Relaxed structures: MgCdHgTe3

In MgCdHgTe3, one Te atom in 24 (next to 4 Mg) was replaced by P, Cl or Sb. All runs used one cell of 48 atoms, in which the atoms and the lattice relaxed.

MgCdHgTe3 (P3m1), relaxed in PBEsol:
{"group": "P3m1", "cell": {"a": 4.583, "c": 22.454}, "sites": [["Cd", "1b", "1/3", "2/3", 0.6676], ["Cd", "1c", "2/3", "1/3", 0.8353], ["Hg", "1b", "1/3", "2/3", 0.332], ["Hg", "1c", "2/3", "1/3", 0.4999], ["Mg", "1b", "1/3", "2/3", 0.0002], ["Mg", "1c", "2/3", "1/3", 0.1643], ["Te", "1b", "1/3", "2/3", 0.1246], ["Te", "1b", "1/3", "2/3", 0.4575], ["Te", "1b", "1/3", "2/3", 0.7931], ["Te", "1c", "2/3", "1/3", 0.2891], ["Te", "1c", "2/3", "1/3", 0.6257], ["Te", "1c", "2/3", "1/3", 0.9607]]}

MgCdHgTe3 (P3m1), relaxed in r2SCAN:
{"group": "P3m1", "cell": {"a": 4.62, "c": 22.653}, "sites": [["Cd", "1b", "1/3", "2/3", 0.3322], ["Cd", "1c", "2/3", "1/3", 0.1638], ["Hg", "1b", "1/3", "2/3", 0.6687], ["Hg", "1c", "2/3", "1/3", 0.5004], ["Mg", "1b", "1/3", "2/3", 0.9992], ["Mg", "1c", "2/3", "1/3", 0.8362], ["Te", "1b", "1/3", "2/3", 0.2065], ["Te", "1b", "1/3", "2/3", 0.5431], ["Te", "1b", "1/3", "2/3", 0.8753], ["Te", "1c", "2/3", "1/3", 0.0382], ["Te", "1c", "2/3", "1/3", 0.3744], ["Te", "1c", "2/3", "1/3", 0.712]]}

P substituting for Te (next to 4 Mg) in MgCdHgTe3 (P3m1), 1 in 24, relaxed in PBEsol:
{"group": "P3m1", "cell": {"a": 9.116, "c": 22.354}, "sites": [["Cd", "1a", 0, 0, 0.6685], ["Cd", "1c", "2/3", "1/3", 0.8381], ["Cd", "3d", 0.1659, 0.3318, 0.839], ["Cd", "3d", 0.5001, 0.0003, 0.6696], ["Hg", "1a", 0, 0, 0.3312], ["Hg", "1c", "2/3", "1/3", 0.4995], ["Hg", "3d", 0.0026, 0.5013, 0.3277], ["Hg", "3d", 0.1677, 0.3353, 0.5], ["Mg", "1a", 0, 0, 0.0154], ["Mg", "1c", "2/3", "1/3", 0.1582], ["Mg", "3d", 0.0022, 0.5011, 0.0028], ["Mg", "3d", 0.1503, 0.3007, 0.1558], ["P", "1a", 0, 0, 0.1259], ["Te", "1a", 0, 0, 0.4572], ["Te", "1a", 0, 0, 0.7936], ["Te", "1c", "2/3", "1/3", 0.2865], ["Te", "1c", "2/3", "1/3", 0.6254], ["Te", "1c", "2/3", "1/3", 0.9628], ["Te", "3d", 0, 0.5, 0.4549], ["Te", "3d", 0.0007, 0.5004, 0.7947], ["Te", "3d", 0.0061, 0.5031, 0.127], ["Te", "3d", 0.1639, 0.3278, 0.9635], ["Te", "3d", 0.1653, 0.3306, 0.2852], ["Te", "3d", 0.167, 0.334, 0.6256]]}

Cl substituting for Te (next to 4 Mg) in MgCdHgTe3 (P3m1), 1 in 24, relaxed in PBEsol:
48
Lattice="9.1729 -0.0244 -0.0308 -4.6076 7.9317 0.0308 -0.0751 0.0433 22.2656" pbc="T T T"
Mg 4.576 2.581 0.047
Mg 2.375 6.536 0.005
Mg -0.043 2.66 0.084
Mg -2.273 6.632 0.078
Cl -0.244 2.777 2.635
Te 4.607 2.536 2.815
Te 2.397 6.523 2.782
Te -2.217 6.627 2.846
Mg 6.998 1.327 3.48
Mg 0.025 5.162 3.511
Mg 4.711 5.188 3.697
Mg 3.751 0.47 4.653
Te 6.419 1.115 6.222
Te 1.834 1.577 6.308
Te -0.081 5.769 6.253
Te 4.694 5.197 6.472
Hg -0.915 3.164 7.056
Hg 2.445 6.496 7.406
Hg 4.117 2.61 7.5
Hg -2.527 7.014 7.531
Te -0.034 2.655 9.91
Te 4.539 2.615 10.235
Te 2.202 6.636 10.185
Te -2.321 6.647 10.266
Hg 4.503 5.307 11.022
Hg 2.174 1.38 11.135
Hg 6.966 1.385 11.054
Hg -0.042 5.16 11.085
Te 6.794 1.338 13.883
Te -0.087 5.332 13.914
Te 4.507 5.305 13.892
Te 2.179 1.378 13.954
Cd 4.508 2.67 14.832
Cd 2.229 6.62 14.85
Cd -0.116 2.702 14.869
Cd -2.384 6.646 14.863
Te 4.527 2.636 17.666
Te -0.074 2.678 17.691
Te -2.345 6.647 17.697
Te 2.237 6.616 17.686
Cd 6.825 1.326 18.604
Cd 2.215 1.357 18.62
Cd -0.061 5.311 18.635
Cd 4.544 5.284 18.585
Te 6.812 1.317 21.442
Te 4.581 5.262 21.41
Te 2.162 1.388 21.453
Te -0.06 5.328 21.473

Sb substituting for Te (next to 4 Mg) in MgCdHgTe3 (P3m1), 1 in 24, spin-polarized, relaxed in PBEsol:
{"group": "P3m1", "cell": {"a": 9.142, "c": 22.566}, "sites": [["Cd", "1a", 0, 0, 0.6689], ["Cd", "1c", "2/3", "1/3", 0.8364], ["Cd", "3d", 0.1673, 0.3345, 0.8355], ["Cd", "3d", 0.5, 0.0001, 0.6681], ["Hg", "1a", 0, 0, 0.3302], ["Hg", "1c", "2/3", "1/3", 0.5009], ["Hg", "3d", 0.1659, 0.3317, 0.5008], ["Hg", "3d", 0.5005, 0.0011, 0.3328], ["Mg", "1a", 0, 0, 0.0011], ["Mg", "1c", "2/3", "1/3", 0.1626], ["Mg", "3d", 0.0013, 0.5007, 0.0005], ["Mg", "3d", 0.164, 0.328, 0.164], ["Sb", "1a", 0, 0, 0.1228], ["Te", "1a", 0, 0, 0.4562], ["Te", "1a", 0, 0, 0.793], ["Te", "1c", "2/3", "1/3", 0.2887], ["Te", "1c", "2/3", "1/3", 0.6255], ["Te", "1c", "2/3", "1/3", 0.9608], ["Te", "3d", 0, 0.5, 0.4577], ["Te", "3d", 0.0013, 0.5006, 0.1247], ["Te", "3d", 0.1665, 0.333, 0.6255], ["Te", "3d", 0.1671, 0.3341, 0.9593], ["Te", "3d", 0.1677, 0.3353, 0.2896], ["Te", "3d", 0.5004, 0.0008, 0.7923]]}

Sb substituting for Te (next to 4 Mg) in MgCdHgTe3 (P3m1), 1 in 24, spin-polarized, relaxed in r2SCAN:
{"group": "P3m1", "cell": {"a": 9.218, "c": 22.759}, "sites": [["Cd", "1a", 0, 0, 0.669], ["Cd", "1c", "2/3", "1/3", 0.837], ["Cd", "3d", 0.1672, 0.3344, 0.8363], ["Cd", "3d", 0.5001, 0.0002, 0.6683], ["Hg", "1a", 0, 0, 0.3293], ["Hg", "1c", "2/3", "1/3", 0.5006], ["Hg", "3d", 0.1657, 0.3313, 0.5007], ["Hg", "3d", 0.5006, 0.0012, 0.3324], ["Mg", "1a", 0, 0, 0.0015], ["Mg", "1c", "2/3", "1/3", 0.1625], ["Mg", "3d", 0.0012, 0.5006, 0.0008], ["Mg", "3d", 0.1646, 0.3292, 0.1637], ["Sb", "1a", 0, 0, 0.1229], ["Te", "1a", 0, 0, 0.4556], ["Te", "1a", 0, 0, 0.7933], ["Te", "1c", "2/3", "1/3", 0.2877], ["Te", "1c", "2/3", "1/3", 0.6253], ["Te", "1c", "2/3", "1/3", 0.9618], ["Te", "3d", 0.0001, 0.5001, 0.4573], ["Te", "3d", 0.0007, 0.5004, 0.1246], ["Te", "3d", 0.1665, 0.333, 0.6254], ["Te", "3d", 0.1671, 0.3343, 0.9605], ["Te", "3d", 0.1678, 0.3355, 0.2885], ["Te", "3d", 0.5003, 0.0007, 0.7927]]}
